Relaxed structures: As2Te3

A uniaxial stress strained As2Te3 along [001]. Positive strain is tensile. The atoms and the rest of the lattice relaxed, so that the only stress is the imposed one.

As2Te3 (C2/m), +1% uniaxial strain along [001], relaxed in r2SCAN+D3(BJ) (VASP):
{"group": "C2/m", "cell": {"a": 14.535, "b": 4.009, "c": 10.053, "beta": 94.96}, "sites": [["As", "4i", 0.1178, 0, 0.4375], ["As", "4i", 0.2053, 0.5, 0.1416], ["Te", "4i", 0.0345, 0.5, 0.2868], ["Te", "4i", 0.1279, 0, 0.9687], ["Te", "4i", 0.2204, 0.5, 0.6636]]}

As2Te3 (C2/m), +1% uniaxial strain along [001], relaxed in rev-vdW-DF2 (VASP):
{"group": "C2/m", "cell": {"a": 14.323, "b": 4.058, "c": 9.991, "beta": 96.02}, "sites": [["As", "4i", 0.1155, 0, 0.4446], ["As", "4i", 0.2015, 0.5, 0.1412], ["Te", "4i", 0.0295, 0.5, 0.2852], ["Te", "4i", 0.1239, 0, 0.9635], ["Te", "4i", 0.2183, 0.5, 0.6597]]}

As2Te3 (C2/m), +2% uniaxial strain along [001], relaxed in r2SCAN+D3(BJ) (VASP):
{"group": "C2/m", "cell": {"a": 14.518, "b": 3.999, "c": 10.153, "beta": 94.91}, "sites": [["As", "4i", 0.1181, 0, 0.4355], ["As", "4i", 0.2061, 0.5, 0.1417], ["Te", "4i", 0.0347, 0.5, 0.2864], ["Te", "4i", 0.128, 0, 0.9703], ["Te", "4i", 0.2198, 0.5, 0.6641]]}

As2Te3 (C2/m), +2% uniaxial strain along [001], relaxed in rev-vdW-DF2 (VASP):
{"group": "C2/m", "cell": {"a": 14.297, "b": 4.048, "c": 10.09, "beta": 96.06}, "sites": [["As", "4i", 0.1155, 0, 0.4428], ["As", "4i", 0.2023, 0.5, 0.1416], ["Te", "4i", 0.0296, 0.5, 0.2846], ["Te", "4i", 0.1241, 0, 0.9651], ["Te", "4i", 0.2177, 0.5, 0.6596]]}

As2Te3 (C2/m), +3% uniaxial strain along [001], relaxed in r2SCAN+D3(BJ) (VASP):
{"group": "C2/m", "cell": {"a": 14.508, "b": 3.991, "c": 10.253, "beta": 94.93}, "sites": [["As", "4i", 0.1181, 0, 0.4329], ["As", "4i", 0.2068, 0.5, 0.1416], ["Te", "4i", 0.0346, 0.5, 0.2852], ["Te", "4i", 0.1282, 0, 0.9714], ["Te", "4i", 0.2195, 0.5, 0.6649]]}

As2Te3 (C2/m), +3% uniaxial strain along [001], relaxed in rev-vdW-DF2 (VASP):
{"group": "C2/m", "cell": {"a": 14.276, "b": 4.037, "c": 10.189, "beta": 96.1}, "sites": [["As", "4i", 0.1157, 0, 0.441], ["As", "4i", 0.2031, 0.5, 0.1418], ["Te", "4i", 0.0298, 0.5, 0.284], ["Te", "4i", 0.1242, 0, 0.9666], ["Te", "4i", 0.2171, 0.5, 0.6597]]}

As2Te3 (C2/m), +3% uniaxial strain along [001], other dimensions held, relaxed in r2SCAN+D3(BJ) (VASP):
{"group": "C2/m", "cell": {"a": 14.561, "b": 4.019, "c": 10.252, "beta": 95.18}, "sites": [["As", "4i", 0.1189, 0, 0.432], ["As", "4i", 0.2071, 0.5, 0.1413], ["Te", "4i", 0.0356, 0.5, 0.2849], ["Te", "4i", 0.1287, 0, 0.9716], ["Te", "4i", 0.2194, 0.5, 0.6653]]}

As2Te3 (C2/m), +3% uniaxial strain along [001], other dimensions held, relaxed in rev-vdW-DF2 (VASP):
{"group": "C2/m", "cell": {"a": 14.356, "b": 4.07, "c": 10.189, "beta": 96.2}, "sites": [["As", "4i", 0.1167, 0, 0.4403], ["As", "4i", 0.2034, 0.5, 0.1416], ["Te", "4i", 0.0311, 0.5, 0.2844], ["Te", "4i", 0.1249, 0, 0.9672], ["Te", "4i", 0.2173, 0.5, 0.6603]]}
